Relaxed structures from a DFT study of Sn on Se's site in As2Se3 (P21/c)

They can include metastable forms and reference structures, such as a clean host or a free molecule. Learned potentials proposed many of the starting structures, and made any amorphous part.

A periodic cell (As24Se35Sn, charge -2), relaxed in r2SCAN+rVV10:
60
Lattice="0 9.9959 0 0.1042 0 12.0943 12.9675 0 0.0064" pbc="T T T"
As 3.973 6.754 0.067
As 8.254 6.759 0.079
As 12.485 6.75 0.257
Se 4.637 8.796 1.09
Se 8.853 8.798 1.156
Se 0.223 8.758 1.3
Se 1.914 2.026 1.477
Se 10.545 1.989 1.455
Se 6.219 2.069 1.456
Se 6.698 5.891 1.79
Se 10.89 5.857 1.91
Se 2.426 5.974 1.897
As 6.163 8.01 2.786
As 1.914 8.025 2.913
As 10.393 7.989 2.897
As 9.111 3.008 3.143
As 0.485 3.028 3.184
As 4.812 3.086 3.175
Se 4.243 0.944 4.141
Se 8.492 0.902 4.154
Se 12.822 0.892 4.168
Se 4.655 7.069 4.491
Se 8.953 7.102 4.609
Se 10.632 3.776 4.84
Se 2.028 3.806 4.869
Se 6.38 3.861 4.854
Se 12.618 6.572 5.197
As 2.716 1.73 5.872
As 11.324 1.705 5.896
As 7.005 1.782 5.878
As 1.351 8.041 6.013
As 6.042 8.297 6.096
As 10.394 8.354 6.212
Se 2.376 6.182 7.216
Se 6.712 6.28 7.184
Sn 10.988 5.934 7.303
Se 12.797 2.873 7.498
Se 4.1 2.953 7.494
Se 8.428 2.98 7.489
Se 4.478 9.156 7.751
Se 8.729 9.294 7.812
Se 0.22 9.104 7.979
As 3.953 7.048 8.817
As 8.306 7.175 8.793
As 12.749 6.995 9.068
As 2.713 1.942 9.235
As 11.404 1.868 9.24
As 7.039 1.952 9.217
Se 10.836 4.025 10.229
Se 2.122 4.073 10.215
Se 6.474 4.095 10.191
Se 2.643 8.002 10.632
Se 6.91 7.983 10.618
Se 11.18 7.877 10.697
Se 12.966 1.133 10.943
Se 4.298 1.203 10.915
Se 8.603 1.175 10.899
As 0.622 3.228 11.947
As 9.289 3.229 11.926
As 4.946 3.285 11.911

A periodic cell (As24Se35Sn), relaxed in r2SCAN+rVV10:
60
Lattice="0 9.9959 0 0.1042 0 12.0943 12.9675 0 0.0064" pbc="T T T"
As 12.475 6.732 0.148
As 3.837 6.799 0.119
As 8.135 6.788 0.116
Se 8.792 8.847 1.119
Se 0.134 8.8 1.189
Se 4.473 8.839 1.18
Se 1.919 1.998 1.49
Se 6.245 2.046 1.487
Se 10.515 2.091 1.529
Se 2.325 5.921 1.835
Se 6.599 5.931 1.821
Se 10.905 5.921 1.832
As 1.707 8.022 2.845
As 10.311 8.042 2.831
As 6.062 8.051 2.837
As 0.524 3.054 3.197
As 4.815 3.052 3.19
As 9.13 3.177 3.229
Se 4.234 0.934 4.197
Se 8.633 1.035 4.21
Se 12.833 0.959 4.222
Se 4.639 7.049 4.542
Se 8.884 7.033 4.492
Se 0.318 6.983 4.572
Se 2.074 3.82 4.888
Se 6.363 3.817 4.884
Se 10.818 3.93 4.871
As 2.726 1.759 5.929
As 7.03 1.751 5.903
As 11.341 1.825 5.93
As 10.402 8.126 6.108
As 1.699 8.249 6.175
As 6.041 8.258 6.153
Se 2.43 6.205 7.208
Se 6.621 6.185 7.203
Se 4.137 2.968 7.536
Se 8.399 2.95 7.544
Sn 10.617 5.733 7.518
Se 12.77 3.045 7.553
Se 8.93 9.008 7.811
Se 0.166 8.998 7.874
Se 4.533 9.118 7.869
As 12.73 6.837 8.934
As 3.959 7.012 8.907
As 8.165 6.96 8.872
As 7.014 1.934 9.27
As 2.73 1.959 9.256
As 11.36 1.983 9.283
Se 2.138 4.079 10.249
Se 6.45 4.071 10.241
Se 10.816 4.098 10.334
Se 11.201 7.832 10.564
Se 2.562 8.035 10.616
Se 6.835 8.018 10.611
Se 4.278 1.184 10.949
Se 8.637 1.179 10.91
Se 12.925 1.162 10.928
As 0.633 3.216 11.969
As 9.22 3.241 11.98
As 4.932 3.254 11.966

A periodic cell (As24Se35Sn, charge +2), relaxed in r2SCAN+rVV10:
60
Lattice="0 9.9959 0 0.1042 0 12.0943 12.9675 0 0.0064" pbc="T T T"
As 3.783 6.769 0.151
As 8.196 6.73 0.259
Se 0.054 8.855 1.113
Se 4.465 8.795 1.236
Se 8.858 8.759 1.341
Se 2.004 2.034 1.443
Se 6.249 2.063 1.497
Se 10.466 2.109 1.461
Se 2.191 5.936 1.815
Se 11.031 5.887 1.787
Se 6.644 5.869 1.925
As 1.635 8.058 2.793
As 6.024 7.978 2.902
As 10.574 7.99 2.901
As 8.993 3.063 3.135
As 0.618 3.06 3.16
As 4.838 3.129 3.201
Se 8.534 0.916 4.122
Se 12.986 0.931 4.166
Se 4.279 0.983 4.18
Se 4.609 6.953 4.608
Se 0.3 7.084 4.626
Se 10.815 3.806 4.701
Se 6.42 3.829 4.915
Se 2.113 3.854 4.884
Se 9.31 7.043 4.886
As 6.937 1.666 5.8
As 11.373 1.695 5.78
As 2.774 1.802 5.927
As 6.065 8.125 6.192
As 1.822 8.264 6.159
As 10.519 8.504 6.494
Sn 10.041 4.846 7.173
Se 2.34 6.21 7.271
Se 6.682 6.11 7.355
Se 8.482 2.562 7.529
Se 4.209 2.997 7.522
Se 12.535 3.105 7.496
Se 4.583 9.055 7.903
Se 0.412 9.251 7.901
Se 8.719 9.118 7.968
As 12.043 7.31 8.32
As 3.923 6.962 8.931
As 8.217 7.002 9.017
As 2.805 1.972 9.223
As 11.317 1.914 9.334
As 6.873 1.853 9.373
Se 2.21 4.086 10.216
Se 6.485 4.078 10.212
Se 10.741 4.062 10.279
Se 11.101 8.069 10.444
Se 2.519 8.003 10.63
Se 6.837 7.935 10.775
Se 4.394 1.202 10.916
Se 12.981 1.213 10.909
Se 8.523 1.14 10.995
As 0.703 3.27 11.938
As 4.964 3.298 11.972
As 9.11 3.259 11.95
As 12.57 6.807 12.075

A periodic cell (As24Se35Sn, charge -1, atomic moments summing to 0.5 μB), relaxed in r2SCAN+rVV10:
60
Lattice="0 9.9959 0 0.1042 0 12.0943 12.9675 0 0.0064" pbc="T T T"
As 3.974 6.749 0.063
As 8.204 6.752 0.138
As 12.451 6.713 0.187
Se 0.235 8.748 1.192
Se 4.559 8.78 1.157
Se 8.825 8.821 1.15
Se 10.542 2.014 1.433
Se 1.896 2.009 1.464
Se 6.223 2.037 1.453
Se 2.396 5.863 1.763
Se 6.667 5.883 1.844
Se 10.923 5.899 1.918
As 1.827 7.918 2.785
As 6.124 8.004 2.845
As 10.39 8.045 2.88
As 9.108 3.028 3.123
As 0.469 3.022 3.175
As 4.803 3.053 3.161
Se 8.514 0.924 4.138
Se 4.231 0.928 4.156
Se 12.811 0.898 4.164
Se 4.663 7.037 4.547
Se 8.972 7.152 4.606
Se 6.363 3.825 4.847
Se 10.643 3.809 4.81
Se 2.019 3.796 4.86
Se 12.764 6.698 5.183
As 2.707 1.736 5.885
As 11.294 1.737 5.874
As 7.027 1.768 5.876
As 6.068 8.27 6.138
As 1.439 8.153 6.185
As 10.379 8.405 6.236
Sn 11.051 5.96 7.231
Se 2.404 6.199 7.235
Se 6.734 6.225 7.191
Se 12.785 2.878 7.488
Se 4.099 2.962 7.493
Se 8.43 2.987 7.489
Se 4.523 9.126 7.811
Se 8.729 9.254 7.853
Se 0.294 9.117 8.066
As 4.005 7.007 8.834
As 8.299 7.116 8.816
As 12.764 6.972 9.092
As 2.72 1.94 9.236
As 11.362 1.921 9.23
As 7.034 1.962 9.211
Se 2.132 4.07 10.211
Se 6.473 4.096 10.201
Se 10.796 4.068 10.207
Se 2.681 8.005 10.619
Se 6.888 7.953 10.626
Se 11.156 7.884 10.667
Se 4.302 1.191 10.917
Se 8.601 1.186 10.887
Se 12.922 1.159 10.926
As 0.621 3.23 11.934
As 9.264 3.237 11.916
As 4.952 3.266 11.919

A periodic cell (As24Se35Sn, charge +1, atomic moments summing to 0.6 μB), relaxed in r2SCAN+rVV10:
60
Lattice="0 9.9959 0 0.1042 0 12.0943 12.9675 0 0.0064" pbc="T T T"
As 3.822 6.785 0.123
As 8.141 6.755 0.134
As 12.481 6.697 0.213
Se 8.807 8.827 1.114
Se 0.118 8.791 1.199
Se 4.455 8.837 1.167
Se 1.907 1.98 1.496
Se 6.257 2.038 1.488
Se 10.493 2.104 1.529
Se 2.325 5.911 1.847
Se 6.576 5.928 1.818
Se 10.898 5.884 1.867
As 1.715 8.021 2.845
As 10.298 8.012 2.837
As 6.04 8.057 2.827
As 4.82 3.047 3.189
As 0.531 3.056 3.201
As 9.08 3.177 3.22
Se 4.254 0.927 4.203
Se 8.624 1.039 4.217
Se 12.798 0.973 4.229
Se 8.827 6.975 4.477
Se 4.622 7.059 4.541
Se 0.321 6.974 4.567
Se 2.088 3.822 4.881
Se 6.365 3.853 4.87
Se 10.756 3.963 4.892
As 2.739 1.764 5.922
As 7.035 1.8 5.906
As 11.296 1.844 5.918
As 10.329 8.043 6.071
As 1.683 8.225 6.173
As 6.017 8.271 6.154
Se 2.399 6.193 7.229
Se 6.62 6.195 7.193
Se 4.143 2.978 7.531
Se 8.425 3.002 7.542
Se 12.714 3.103 7.539
Sn 10.789 5.66 7.576
Se 8.942 9.024 7.778
Se 13.033 8.909 7.862
Se 4.514 9.111 7.88
As 8.195 6.992 8.821
As 3.946 7.006 8.915
As 12.815 6.822 9.053
As 2.756 1.956 9.253
As 7.025 1.972 9.26
As 11.333 1.989 9.287
Se 2.154 4.064 10.264
Se 6.471 4.096 10.253
Se 10.82 4.112 10.326
Se 11.22 7.81 10.611
Se 2.544 8.037 10.624
Se 6.861 7.964 10.6
Se 4.328 1.187 10.926
Se 8.647 1.187 10.896
Se 12.906 1.162 10.909
As 0.637 3.199 11.97
As 9.185 3.239 11.988
As 4.949 3.253 11.969

A periodic cell (As24Se35Sn, charge -2), relaxed in r2SCAN+rVV10:
60
Lattice="0 9.9959 0 0.1042 0 12.0943 12.9675 0 0.0064" pbc="T T T"
As 3.69 6.754 0.134
As 12.478 6.718 0.16
As 8.136 6.784 0.157
Se 4.364 8.823 1.165
Se 8.82 8.838 1.192
Se 12.903 8.847 1.252
Se 2.051 2.167 1.397
Se 10.62 1.938 1.509
Se 6.184 2.064 1.524
Se 2.127 5.956 1.767
Se 10.941 5.886 1.863
Se 6.586 5.963 1.851
As 5.951 8.085 2.82
As 10.356 8.014 2.881
As 1.512 8.193 2.918
As 0.554 3.167 3.088
As 9.213 2.952 3.23
As 4.746 3.03 3.252
Sn 0.293 0.707 4.136
Se 4.223 0.843 4.123
Se 8.507 0.88 4.25
Se 0.264 6.921 4.608
Se 8.92 6.964 4.575
Se 4.585 7.054 4.564
Se 6.411 3.846 4.827
Se 10.795 3.621 4.905
Se 2.047 3.697 4.926
As 2.418 1.443 5.69
As 6.981 1.826 5.946
As 11.389 1.542 5.981
As 1.673 8.145 6.198
As 10.322 8.149 6.196
As 6.003 8.265 6.176
Se 2.46 6.106 7.205
Se 6.632 6.209 7.247
Se 10.945 6.09 7.26
Se 12.773 2.819 7.54
Se 8.422 3.014 7.536
Se 4.464 3.219 7.617
Se 0.164 8.984 7.908
Se 4.497 9.117 7.882
Se 8.837 9.072 7.902
As 12.516 6.875 8.927
As 3.938 6.98 8.905
As 8.225 6.964 8.911
As 2.956 2.139 9.047
As 6.881 2.174 9.236
As 11.4 1.922 9.319
Se 2.25 4.184 10.168
Se 10.78 4.058 10.288
Se 6.596 4.237 10.432
Se 11.144 7.945 10.619
Se 2.477 8.013 10.579
Se 6.841 8.003 10.639
Se 8.503 1.223 10.913
Se 0.094 1.261 10.932
Se 4.362 1.288 10.884
As 0.763 3.362 11.904
As 9.259 3.189 11.999
As 4.923 3.312 12.008

A periodic cell (As24Se35Sn), relaxed in r2SCAN+rVV10:
60
Lattice="0 9.9959 0 0.1042 0 12.0943 12.9675 0 0.0064" pbc="T T T"
As 3.807 6.746 0.133
As 8.138 6.786 0.142
As 12.461 6.849 0.178
Se 4.452 8.812 1.161
Se 0.201 8.892 1.212
Se 8.755 8.852 1.187
Se 1.962 2.127 1.353
Se 6.191 2.105 1.467
Se 10.558 2.079 1.47
Se 2.288 5.894 1.834
Se 6.62 5.928 1.85
Se 10.941 5.992 1.885
As 6.021 8.04 2.84
As 1.74 8.019 2.873
As 10.319 8.1 2.87
As 0.369 3.039 2.951
As 4.806 3.082 3.214
As 9.16 3.099 3.216
Se 4.324 0.887 4.107
Se 8.568 0.958 4.17
Sn 0.29 0.847 4.424
Se 0.322 6.947 4.557
Se 4.637 7.003 4.569
Se 8.951 7.052 4.588
Se 1.757 3.45 4.935
Se 6.394 3.822 4.882
Se 10.717 3.807 4.895
As 2.896 1.469 5.949
As 7.063 1.767 5.919
As 11.23 1.725 6.018
As 1.718 8.161 6.166
As 6.04 8.222 6.178
As 10.365 8.241 6.205
Se 2.362 6.102 7.195
Se 6.727 6.178 7.219
Se 11.02 6.184 7.25
Se 4.162 2.946 7.459
Se 8.409 3.011 7.548
Se 12.695 2.874 7.58
Se 4.516 9.009 7.905
Se 0.239 9.055 7.897
Se 8.855 9.089 7.919
As 3.918 6.882 8.889
As 8.258 6.974 8.915
As 12.576 6.966 8.93
As 2.738 1.973 9.196
As 6.995 1.996 9.253
As 11.288 1.966 9.319
Se 2.188 4.125 10.107
Se 6.426 4.126 10.224
Se 10.716 4.111 10.282
Se 2.521 7.949 10.592
Se 6.832 7.983 10.62
Se 11.184 8.044 10.631
Se 4.279 1.206 10.905
Se 12.948 1.252 10.934
Se 8.531 1.229 10.968
As 0.68 3.337 11.857
As 4.89 3.289 11.927
As 9.206 3.292 11.99

A periodic cell (As24Se35Sn, charge +2), relaxed in r2SCAN+rVV10:
60
Lattice="0 9.9959 0 0.1042 0 12.0943 12.9675 0 0.0064" pbc="T T T"
As 3.859 6.705 0.215
As 8.131 6.677 0.23
As 12.521 6.933 0.338
Se 4.559 8.82 1.146
Se 8.748 8.783 1.2
Se 2.084 2.092 1.32
Se 0.303 9.106 1.292
Se 10.523 2.019 1.429
Se 6.212 2.058 1.417
Se 6.607 5.908 1.97
Se 2.316 6.043 2.008
Se 11.07 5.975 2.011
As 2.116 8.291 2.838
As 10.22 8.011 2.934
As 6.056 8.065 2.915
As 0.532 2.844 3.017
As 9.098 3.041 3.107
As 4.801 3.114 3.112
Sn 12.269 0.353 3.735
Se 8.471 0.937 4.124
Se 4.245 0.976 4.112
Se 4.577 7.108 4.63
Se 0.431 7.802 4.606
Se 1.885 3.75 4.747
Se 8.896 6.966 4.679
Se 10.808 3.722 4.75
Se 6.366 3.859 4.807
As 2.744 1.796 5.834
As 6.933 1.774 5.835
As 10.822 1.813 6.101
As 6.05 8.24 6.27
As 10.342 8.152 6.278
As 1.893 8.511 6.477
Se 6.708 6.133 7.229
Se 2.3 6.254 7.198
Se 11.093 6.118 7.295
Se 12.565 2.785 7.449
Se 8.45 2.918 7.439
Se 4.163 2.997 7.415
Se 8.868 8.974 8.011
Se 4.61 8.986 8.075
Se 0.164 9.109 8.081
As 3.909 6.824 8.934
As 8.257 6.836 8.955
As 12.626 6.929 9.012
As 2.764 1.988 9.148
As 7.02 1.854 9.199
As 11.345 1.803 9.338
Se 6.559 4.028 10.15
Se 2.204 4.134 10.078
Se 10.714 3.973 10.183
Se 6.83 7.818 10.67
Se 2.569 7.904 10.68
Se 11.177 7.938 10.742
Se 4.339 1.201 10.817
Se 8.544 1.074 10.896
Se 13.048 1.253 10.927
As 9.163 3.187 11.855
As 0.755 3.345 11.883
As 4.974 3.267 11.856

A periodic cell (As24Se35Sn, charge +2, atomic moments summing to 1.2 μB), relaxed in r2SCAN+rVV10:
60
Lattice="0 9.9959 0 0.1042 0 12.0943 12.9675 0 0.0064" pbc="T T T"
As 3.851 6.7 0.188
As 8.105 6.684 0.199
As 12.547 6.842 0.237
Se 4.516 8.818 1.142
Se 8.76 8.789 1.167
Se 0.35 8.983 1.177
Se 10.533 2.016 1.442
Se 2.043 2.187 1.378
Se 6.219 2.08 1.453
Se 6.596 5.918 1.952
Se 2.342 5.989 1.991
Se 11.094 5.969 1.965
As 2.068 8.236 2.8
As 10.204 7.985 2.887
As 6.04 8.073 2.895
As 0.493 2.827 3.087
As 4.836 3.102 3.179
As 9.159 3.053 3.165
Sn 12.121 0.19 3.622
Se 4.241 0.966 4.142
Se 8.552 0.938 4.156
Se 4.597 7.098 4.621
Se 0.37 7.72 4.572
Se 8.891 7.005 4.672
Se 1.838 3.715 4.824
Se 10.841 3.752 4.801
Se 6.426 3.824 4.856
As 2.744 1.745 5.878
As 7.025 1.759 5.898
As 11.205 1.76 6.025
As 10.336 8.204 6.272
As 6.042 8.27 6.251
As 1.849 8.491 6.42
Se 6.732 6.173 7.203
Se 2.311 6.25 7.156
Se 11.069 6.154 7.263
Se 8.437 2.928 7.519
Se 12.729 2.864 7.526
Se 4.11 2.993 7.457
Se 4.582 9.004 8.048
Se 8.875 9.02 8.007
Se 0.178 9.115 8.065
As 3.91 6.838 8.901
As 8.264 6.875 8.943
As 12.619 6.928 8.967
As 6.995 1.92 9.217
As 2.717 1.971 9.2
As 11.344 1.877 9.28
Se 2.132 4.117 10.133
Se 10.733 4.022 10.213
Se 6.488 4.068 10.19
Se 2.561 7.9 10.649
Se 6.825 7.863 10.652
Se 11.193 7.935 10.709
Se 8.542 1.127 10.91
Se 4.29 1.214 10.878
Se 12.972 1.219 10.934
As 9.188 3.212 11.881
As 0.63 3.319 11.874
As 4.944 3.28 11.905

A periodic cell (As24Se35Sn, charge +4), relaxed in r2SCAN+rVV10:
60
Lattice="0 9.9959 0 0.1042 0 12.0943 12.9675 0 0.0064" pbc="T T T"
As 3.967 6.846 0.026
As 8.056 6.734 0.14
As 12.466 6.785 0.208
Se 8.763 8.811 1.161
Se 4.4 8.882 1.187
Se 0.268 8.847 1.329
Se 10.573 2.018 1.441
Se 6.278 2.079 1.431
Se 1.893 2.226 1.53
Se 10.955 5.851 1.863
Se 6.542 5.958 1.881
Se 2.598 5.889 1.975
As 0.924 3.929 2.826
As 10.069 7.807 2.863
As 2.033 8.034 2.91
As 6.006 8.095 2.876
As 9.224 3.016 3.174
As 4.877 3.07 3.172
Sn 12.036 9.538 3.798
Se 8.555 0.915 4.149
Se 4.321 0.932 4.153
Se 11.116 3.609 4.649
Se 4.614 7.091 4.617
Se 0.377 7.187 4.589
Se 8.773 6.901 4.675
Se 6.429 3.856 4.845
Se 2.109 3.902 4.868
As 2.707 1.734 5.775
As 7.059 1.792 5.866
As 10.285 8.108 6.208
As 6.006 8.329 6.228
As 10.823 1.983 6.305
As 1.773 8.335 6.363
Se 11.021 6.08 7.237
Se 2.312 6.184 7.241
Se 6.706 6.24 7.197
Se 4.037 2.917 7.432
Se 8.587 3.035 7.418
Se 12.591 2.918 7.602
Se 0.088 9.065 7.938
Se 8.918 9.057 7.94
Se 4.477 9.059 7.966
As 3.905 6.899 8.896
As 8.242 6.942 8.922
As 12.58 6.899 8.917
As 2.732 1.904 9.219
As 7.045 1.929 9.241
As 11.335 1.813 9.408
Se 2.106 4.041 10.149
Se 6.57 4.101 10.174
Se 10.756 3.979 10.276
Se 2.537 7.961 10.631
Se 6.803 7.973 10.61
Se 11.172 7.911 10.685
Se 4.456 1.216 10.804
Se 8.548 1.115 10.919
Se 12.981 1.103 11.006
As 0.564 3.257 11.847
As 5.013 3.288 11.892
As 9.194 3.196 11.957

A periodic cell (As24Se35Sn, charge -1, atomic moments summing to 0.5 μB), relaxed in r2SCAN+rVV10:
60
Lattice="0 9.9959 0 0.1042 0 12.0943 12.9675 0 0.0064" pbc="T T T"
As 3.748 6.764 0.132
As 8.153 6.788 0.147
As 12.45 6.765 0.137
Se 4.417 8.818 1.181
Se 8.805 8.84 1.204
Se 0.031 8.851 1.254
Se 2.016 2.139 1.398
Se 10.595 2.019 1.503
Se 6.216 2.09 1.47
Se 2.206 5.92 1.784
Se 6.62 5.946 1.849
Se 10.934 5.918 1.841
As 5.998 8.056 2.842
As 10.355 8.031 2.886
As 1.611 8.069 2.891
As 0.531 3.084 3.115
As 9.205 3.025 3.248
As 4.793 3.075 3.19
Se 4.231 0.919 4.121
Sn 0.199 0.638 4.166
Se 8.534 0.911 4.208
Se 0.281 6.912 4.588
Se 4.61 7.027 4.567
Se 8.934 6.992 4.586
Se 10.783 3.688 4.921
Se 2.027 3.793 4.874
Se 6.369 3.818 4.872
As 2.675 1.679 5.833
As 7.026 1.773 5.924
As 11.382 1.603 6.004
As 1.666 8.192 6.16
As 6.014 8.236 6.182
As 10.339 8.188 6.201
Se 2.377 6.152 7.23
Se 6.662 6.187 7.244
Se 10.986 6.137 7.262
Se 12.799 2.871 7.544
Se 4.157 2.973 7.48
Se 8.422 2.991 7.528
Se 0.168 9.053 7.879
Se 4.49 9.093 7.879
Se 8.84 9.084 7.905
As 3.909 6.975 8.901
As 8.239 6.971 8.909
As 12.547 6.95 8.924
As 2.759 1.988 9.191
As 7.009 2.022 9.255
As 11.394 1.963 9.293
Se 2.193 4.123 10.148
Se 6.476 4.142 10.259
Se 10.781 4.102 10.271
Se 2.487 8.005 10.601
Se 6.846 7.998 10.632
Se 11.15 8.007 10.621
Se 4.316 1.231 10.902
Se 8.572 1.219 10.943
Se 12.986 1.251 10.967
As 0.712 3.338 11.932
As 4.915 3.295 11.948
As 9.277 3.256 11.984

A periodic cell (As24Se35Sn, charge +1, atomic moments summing to 0.6 μB), relaxed in r2SCAN+rVV10:
60
Lattice="0 9.9959 0 0.1042 0 12.0943 12.9675 0 0.0064" pbc="T T T"
As 3.868 6.695 0.197
As 8.131 6.677 0.206
As 12.525 6.795 0.255
Se 4.573 8.808 1.125
Se 8.776 8.772 1.178
Se 0.289 8.955 1.157
Se 2.043 2.056 1.356
Se 6.21 2.052 1.439
Se 10.507 1.982 1.459
Se 6.62 5.91 1.959
Se 11.051 5.934 1.966
Se 2.344 6.014 1.993
As 2.032 8.282 2.753
As 10.271 8.005 2.903
As 6.065 8.068 2.9
As 0.526 2.946 3.03
As 4.8 3.082 3.139
As 9.127 3.018 3.182
Sn 12.269 0.542 3.756
Se 4.21 0.957 4.134
Se 8.507 0.917 4.201
Se 8.908 6.972 4.64
Se 4.591 7.12 4.617
Se 0.394 7.886 4.582
Se 10.806 3.685 4.821
Se 1.913 3.783 4.768
Se 6.364 3.827 4.828
As 2.695 1.789 5.84
As 6.962 1.777 5.906
As 11.118 1.673 6.069
As 6.058 8.246 6.26
As 10.322 8.177 6.253
As 1.888 8.518 6.448
Se 6.708 6.137 7.207
Se 11.08 6.135 7.245
Se 2.317 6.264 7.17
Se 4.109 2.968 7.439
Se 12.714 2.834 7.499
Se 8.382 2.956 7.512
Se 8.857 8.985 8.001
Se 4.61 8.998 8.064
Se 0.177 9.117 8.072
As 3.928 6.827 8.909
As 8.253 6.842 8.936
As 12.613 6.926 8.96
As 6.986 1.925 9.226
As 2.714 1.961 9.181
As 11.363 1.898 9.294
Se 2.172 4.115 10.105
Se 10.745 4.036 10.233
Se 6.46 4.065 10.2
Se 6.834 7.841 10.654
Se 2.57 7.883 10.657
Se 11.186 7.912 10.707
Se 8.552 1.136 10.902
Se 4.287 1.187 10.857
Se 12.986 1.236 10.942
As 4.917 3.25 11.904
As 9.196 3.216 11.892
As 0.724 3.304 11.908

A periodic cell (As24Se35Sn, charge +3, atomic moments summing to 0.6 μB), relaxed in r2SCAN+rVV10:
60
Lattice="0 9.9959 0 0.1042 0 12.0943 12.9675 0 0.0064" pbc="T T T"
As 3.852 6.72 0.116
As 8.082 6.72 0.128
As 12.499 6.835 0.205
Se 4.445 8.829 1.128
Se 8.765 8.798 1.138
Se 0.306 8.947 1.238
Se 2.156 2.088 1.392
Se 10.528 1.991 1.476
Se 6.228 2.07 1.478
Se 2.358 5.921 1.898
Se 6.577 5.939 1.876
Se 11.032 5.881 1.885
As 10.134 7.863 2.834
As 2.09 8.105 2.819
As 6.015 8.083 2.839
As 0.572 2.605 3.122
As 9.141 3.012 3.181
As 4.841 3.115 3.199
Sn 12.105 9.736 3.646
Se 8.525 0.93 4.217
Se 4.324 0.974 4.204
Se 0.396 7.358 4.534
Se 4.597 7.084 4.574
Se 10.888 3.773 4.749
Se 8.839 6.996 4.665
Se 1.835 3.658 4.824
Se 6.45 3.88 4.846
As 2.799 1.75 5.93
As 7.016 1.826 5.916
As 10.327 8.211 6.223
As 5.996 8.326 6.193
As 1.804 8.398 6.327
As 10.767 2.08 6.352
Se 2.316 6.209 7.154
Se 11.053 6.165 7.226
Se 6.747 6.261 7.169
Se 4.152 3.076 7.46
Se 8.538 3.082 7.482
Se 12.545 3.017 7.631
Se 8.902 9.112 7.946
Se 4.5 9.045 7.96
Se 0.16 9.125 7.956
As 3.895 6.881 8.873
As 8.271 6.98 8.904
As 12.61 6.96 8.916
As 2.81 2.025 9.203
As 7.028 1.954 9.273
As 11.339 1.905 9.455
Se 2.192 4.135 10.186
Se 6.592 4.13 10.226
Se 10.738 4.047 10.361
Se 2.533 7.931 10.61
Se 6.817 7.946 10.602
Se 11.2 7.971 10.676
Se 4.47 1.246 10.803
Se 8.537 1.137 10.943
Se 13.057 1.22 10.967
As 5.012 3.306 11.92
As 9.159 3.21 11.991
As 0.742 3.289 11.955

A periodic cell (As24Se35Sn, charge -2), relaxed in r2SCAN+rVV10:
60
Lattice="0 9.9959 0 0.1042 0 12.0943 12.9675 0 0.0064" pbc="T T T"
As 3.855 6.803 0.091
As 8.162 6.801 0.112
As 12.411 6.777 0.086
Se 0.031 8.815 1.135
Se 4.591 8.823 1.142
Se 8.826 8.77 1.232
Se 10.547 2.01 1.482
Se 1.907 2.148 1.537
Se 6.211 2.095 1.5
Se 10.911 5.793 1.77
Se 6.629 5.889 1.833
Se 2.303 6.005 1.789
As 1.601 8.044 2.82
As 6.074 8.001 2.849
As 10.505 7.864 2.921
As 9.14 3.009 3.209
As 4.817 3.134 3.217
As 0.41 3.171 3.244
Se 8.529 0.883 4.187
Se 12.958 0.887 4.219
Se 4.199 0.988 4.194
Sn 12.971 6.625 4.547
Se 8.993 6.932 4.578
Se 4.59 7.063 4.555
Se 10.721 3.697 4.912
Se 6.411 3.838 4.883
Se 1.855 3.997 4.937
As 11.429 1.611 5.923
As 2.705 1.76 5.91
As 7.036 1.754 5.911
As 10.542 8.061 6.096
As 6.043 8.261 6.142
As 1.618 8.172 6.183
Se 6.652 6.219 7.224
Se 11.011 6.065 7.333
Se 2.393 6.24 7.311
Se 8.462 2.943 7.522
Se 12.788 2.885 7.539
Se 4.138 2.996 7.502
Se 8.856 9.096 7.802
Se 4.552 9.16 7.85
Se 0.114 9.093 7.913
As 8.258 7.044 8.859
As 12.557 6.99 8.948
As 4.023 7.066 8.918
As 7.047 1.932 9.237
As 2.764 1.987 9.229
As 11.4 1.902 9.283
Se 10.752 4.036 10.23
Se 2.171 4.108 10.243
Se 6.506 4.082 10.228
Se 2.565 8.048 10.616
Se 6.861 8.032 10.606
Se 11.079 7.993 10.614
Se 8.583 1.147 10.946
Se 4.312 1.222 10.938
Se 12.991 1.218 10.968
As 4.952 3.301 11.939
As 9.239 3.217 11.958
As 0.65 3.305 11.977

A periodic cell (As24Se35Sn), relaxed in r2SCAN+rVV10:
60
Lattice="0 9.9959 0 0.1042 0 12.0943 12.9675 0 0.0064" pbc="T T T"
As 3.897 6.666 0.156
As 8.132 6.663 0.169
As 12.463 6.738 0.161
Se 0.212 8.826 1.057
Se 4.589 8.752 1.093
Se 8.743 8.755 1.118
Se 1.919 2.001 1.445
Se 6.205 1.987 1.468
Se 10.53 1.986 1.461
Se 2.319 5.93 1.904
Se 6.643 5.873 1.944
Se 10.979 5.924 1.925
As 1.844 8.113 2.726
As 10.347 8.069 2.837
As 6.067 8.036 2.859
As 0.483 2.97 3.141
As 4.801 3.03 3.172
As 9.128 3.016 3.173
Se 4.168 0.938 4.195
Se 8.533 0.907 4.18
Se 12.802 0.851 4.206
Se 4.593 7.102 4.588
Se 8.967 7.085 4.589
Sn 12.922 7.603 4.592
Se 1.973 3.846 4.816
Se 6.36 3.8 4.85
Se 10.694 3.798 4.855
As 2.672 1.805 5.91
As 7.018 1.753 5.901
As 11.317 1.756 5.94
As 6.068 8.248 6.196
As 10.348 8.274 6.233
As 1.781 8.477 6.382
Se 6.748 6.154 7.154
Se 11.085 6.202 7.209
Se 2.352 6.311 7.159
Se 4.089 2.997 7.504
Se 8.431 2.952 7.51
Se 12.743 2.98 7.515
Se 4.66 9.012 8.024
Se 8.837 9.037 8.003
Se 0.197 9.147 8.134
As 4.011 6.869 8.886
As 8.275 6.866 8.896
As 12.588 6.967 8.957
As 2.698 1.942 9.227
As 7.04 1.921 9.234
As 11.354 1.954 9.251
Se 6.458 4.04 10.225
Se 2.137 4.071 10.216
Se 10.761 4.071 10.238
Se 6.834 7.834 10.609
Se 2.608 7.857 10.625
Se 11.118 7.913 10.663
Se 8.607 1.149 10.904
Se 4.264 1.155 10.896
Se 12.928 1.206 10.92
As 4.932 3.21 11.935
As 9.243 3.211 11.945
As 0.618 3.257 11.94
